Relaxed structures: LiO

In LiO, one O atom in 16 was replaced by Al or Ge. All runs used one cell of 32 atoms, in which the atoms and the lattice relaxed.

Ge substituting for O in LiO (P63/mmc), 1 in 16, spin-polarized, relaxed in PBEsol (VASP):
{"group": "P3m1", "cell": {"a": 6.181, "c": 9.637}, "sites": [["Ge", "1a", 0, 0, 0.5574], ["Li", "1a", 0, 0, 0.1807], ["Li", "1b", "1/3", "2/3", 0.0099], ["Li", "1b", "1/3", "2/3", 0.5337], ["Li", "1c", "2/3", "1/3", 0.7772], ["Li", "3d", 0.0304, 0.5152, 0.19], ["Li", "3d", 0.165, 0.3301, 0.7873], ["Li", "3d", 0.3307, 0.1653, 0.0263], ["Li", "3d", 0.3477, 0.1738, 0.3912], ["O", "1a", 0, 0, 0.7393], ["O", "1c", "2/3", "1/3", 0.1362], ["O", "1c", "2/3", "1/3", 0.2925], ["O", "3d", 0.0042, 0.5021, 0.7281], ["O", "3d", 0.1496, 0.2992, 0.4732], ["O", "3d", 0.1641, 0.3283, 0.1176], ["O", "3d", 0.5017, 0.0035, 0.8772]]}
